Crystal record: KRuO3 (P21/c)

The starting structure is a calculated one from the Alexandria database (agm005746205).

Structure relaxed by HSE06 in our DFT code. Relaxed separately: r2SCAN (our DFT code).

Computing times, on virtual CPUs of a shared AMD EPYC server
Method | k-points | One run
HSE06 (our DFT code) | 3×4×2 | 94 s on 4 CPUs
r2SCAN (our DFT code) | 3×4×2 | 2.3 min on 2 CPUs
r2SCAN+D3(BJ)-ATM (our DFT code) | 3×4×2 | 71 s on 2 CPUs
PBEsol+DMFT (w2dynamics) | 6×6×4 | not given
One run is the wall time to compute the 20-atom cell from scratch, at fixed geometry with those k-points, plus any analysis of its bands, orbitals and charges, which differs between methods. DMFT's k-points and times are for primitive cells, which can have fewer atoms, and one run covers its bands and all the iterations of its loop.

The spins were started parallel, and another order may lie lower. A review of the runs doubts the spin moment per atom from LDA (VASP) and vdW-DF (SIESTA), as the k-mesh, or the interpolation on it, may be too coarse.

Band gap (eV): HSE06 gives 2.34, r2SCAN gives 0.88
Formation energy (eV/atom): HSE06 gives −1.252, r2SCAN gives −1.355
Spin moment per atom (μB): HSE06 gives 0.20, r2SCAN gives 0.20
Volume per atom (Å³): HSE06 gives 20.19, r2SCAN gives 19.24

Local-orbital vdW-DF in the program SIESTA disagrees on the band gap, giving 0.00 eV. LDA in the program VASP disagrees on the band gap, giving 0.00 eV. The hybrid B1WC in the program VASP has no result, as it ends with partly filled bands, in which exact exchange at long range can trap a run. The machine-learned potential MACE-MPA-0+D3(BJ) has no result, as it relaxes the parent to another structure. Dynamical mean-field theory (PBEsol+DMFT in w2dynamics; U = 4.8 eV and J = 0.62 eV on Ru d; a static U of 8 eV on O p) describes the paramagnet at 600 K. Such results depend on U and J, and some true Mott insulators stay metals. The paramagnet is a bad metal, in which d electrons of Ru scatter too strongly to form quasiparticles, so it has no mass enhancement. It has no large unscreened d moment.

The crystal is monoclinic (P21/c). Its primitive cell in extended XYZ format, in Å:
20
Lattice="7.2699 0 -0.0308 0 5.4479 0 -5.4541 0 10.2167" pbc="T T T"
O 1.331 1.326 0.009
O 0.485 4.122 10.177
O 3.212 4.05 5.069
O -1.396 1.398 5.117
O 0.571 3.016 3.938
O 1.245 2.432 6.248
O 3.972 0.292 1.139
O -2.156 5.156 9.047
O 1.293 0.29 3.94
O 0.523 5.158 6.246
O 3.25 3.014 1.137
O -1.434 2.434 9.048
K -1.897 3.896 6.703
K 3.713 1.552 3.483
K 0.986 1.172 8.592
K 0.83 4.276 1.594
Ru 0.316 1.362 5.079
Ru 1.499 4.086 5.107
Ru 4.226 4.086 -0.001
Ru -2.411 1.362 10.187